Orthorhombic CBr2O4 from first principles

CBr2O4 was derived from CBr2Se4 (Pna21) by replacing Se by O.

The geometry is from r2SCAN+rVV10 (our DFT code, 500 eV cutoff) under symmetry constraints. Single-point runs followed with G0W0@r2SCAN (VASP). Values from rVV10 (our DFT code) follow a separate relaxation.

Computing times, on virtual CPUs of a shared AMD EPYC server
Method | k-points | One run
r2SCAN+rVV10 (our DFT code) | 2×7×3 | 86 s on 2 CPUs
r2SCAN+rVV10 (VASP) | 2×7×3 | not given
rVV10 (our DFT code) | 2×7×3 | 2 min on 1 CPU
rMS-RPBEl (VASP) | 2×7×3 | not given
r2SCAN (VASP) | 2×7×3 | not given
r2SCAN0 (our DFT code) | 1×4×2 | 2 min on 2 CPUs
HSE06 (our DFT code) | 2×6×3 | 3.1 min on 4 CPUs
G0W0@r2SCAN (VASP) | 1×3×2 | not given
One run is the wall time to compute the 28-atom cell from scratch, at fixed geometry with those k-points, plus any analysis of its bands, orbitals and charges, which differs between methods. Semilocal runs correct the energies, forces and stresses of HSE06 (our DFT code) for a coarse k-mesh, and a single run's time leaves them out.

An atom moved by 0.9 Å as the cell relaxed, so its bonds may not be those that it was built with. The G0W0@r2SCAN gap is rough, as its basis and k-mesh aren't fully converged. The formation energy's elemental references include the Br2 molecule and diamond-cubic C.

Orthorhombic, Pna21 (No. 33), with a = 17.136 Å, b = 3.922 Å, c = 6.650 Å
C 4a (0.1332, 0.357, 0.754)
O 4a (0.3200, 0.043, 0.164), 4a (0.1910, 0.571, 0.040), 4a (0.1372, 0.319, 0.955), 4a (0.0804, 0.170, 0.676)
Br 4a (0.0343, 0.721, 0.275), 4a (0.1746, 0.547, 0.319)

C has 3 O at 1.24 to 1.35 Å.

Band gap (eV): r2SCAN+rVV10 gives 2.39, G0W0@r2SCAN gives 4.21, rVV10 gives 1.76
Formation energy (eV/atom): r2SCAN+rVV10 gives −0.421, rVV10 gives −0.511
Volume per atom (Å³): r2SCAN+rVV10 gives 15.96, rVV10 gives 16.49
Harmonic-mean electron mass (m_e): r2SCAN+rVV10 gives 2.614, rVV10 gives 2.506
Harmonic-mean hole mass (m_e): r2SCAN+rVV10 gives 4.34
Highest TO phonon at Γ (cm⁻¹): rVV10 gives 1520

In r2SCAN+rVV10 the gap is direct; the valence edge is mainly Br p; the conduction edge is mainly Br p and O p.

At 0 K, rVV10 finds no imaginary vibration at the zone centre.